Tetragonal Cs2ThCl5I from first principles

Cs2ThCl5I was modelled from Cs2ThBr5I (I4mm) by replacing Br by Cl.

How was it computed?
r2SCAN: meta-GGA DFT (our DFT code), gave the structure
HSE06: hybrid DFT (VASP), at the r2SCAN geometry
PBEsol: plane-wave DFT (our DFT code), relaxed for itself

Computing times, on virtual CPUs of a shared AMD EPYC server
Method | k-points | One run
r2SCAN (our DFT code) | 4×4×4 | 56 s on 1 CPU
PBEsol (our DFT code) | 4×4×4 | 34 s on 1 CPU
HISS (our DFT code) | 2×2×2 | 73 s on 1 CPU
HSE06 (VASP) | 2×2×2 | not given
HSE06+BSE (VASP) | 4×4×4 | not given
One run is the wall time to compute the 9-atom cell from scratch, at fixed geometry with those k-points, plus any analysis of its bands, orbitals and charges, which differs between methods. The time of a method with +BSE in its name includes its semilocal bands and screening, but not the run whose gap it borrows.

A machine-learned potential finds that this structure, once disturbed, distorts and gains at least 9 meV per atom. Spin-orbit coupling is left out of the properties listed below, though the crystal holds I and Th. The formation energy's elemental references include the I2 molecule.

Where are the atoms?
{"space_group": "I4mm (No. 107)", "abc_angstrom": [7.892, 7.892, 11.146], "angles": [90, 90, 90], "sites": [["Cl", "2a", 0, 0, 0.0075], ["Cl", "8c", 0.2399, 0.2399, 0.2552], ["I", "2a", 0, 0, 0.526], ["Cs", "4b", 0, 0.5, 0.4945], ["Th", "2a", 0, 0, 0.2478]]}

What is known of its stability?
At 0 K, r2SCAN finds it unstable, with imaginary vibration at the zone centre (down to 26i cm⁻¹).

What does the calculation predict?
Property | Method and value
Band gap (eV) | r2SCAN gives 4.28, HSE06 gives 5.14, PBEsol gives 3.91
Formation energy (eV/atom) | r2SCAN gives −2.367, PBEsol gives −2.110
Volume per atom (Å³) | r2SCAN gives 38.57, PBEsol gives 36.94
Harmonic-mean hole mass (m_e) | r2SCAN gives 1.27, PBEsol gives 1.13

In r2SCAN the valence edge is mainly I p; the conduction edge is mainly Th f. AK13 in the program VASP disagrees on the harmonic-mean hole mass, giving 2.13 m_e. The machine-learned potential MACE-MPA-0 disagrees on the volume per atom, giving 42.07 Å³.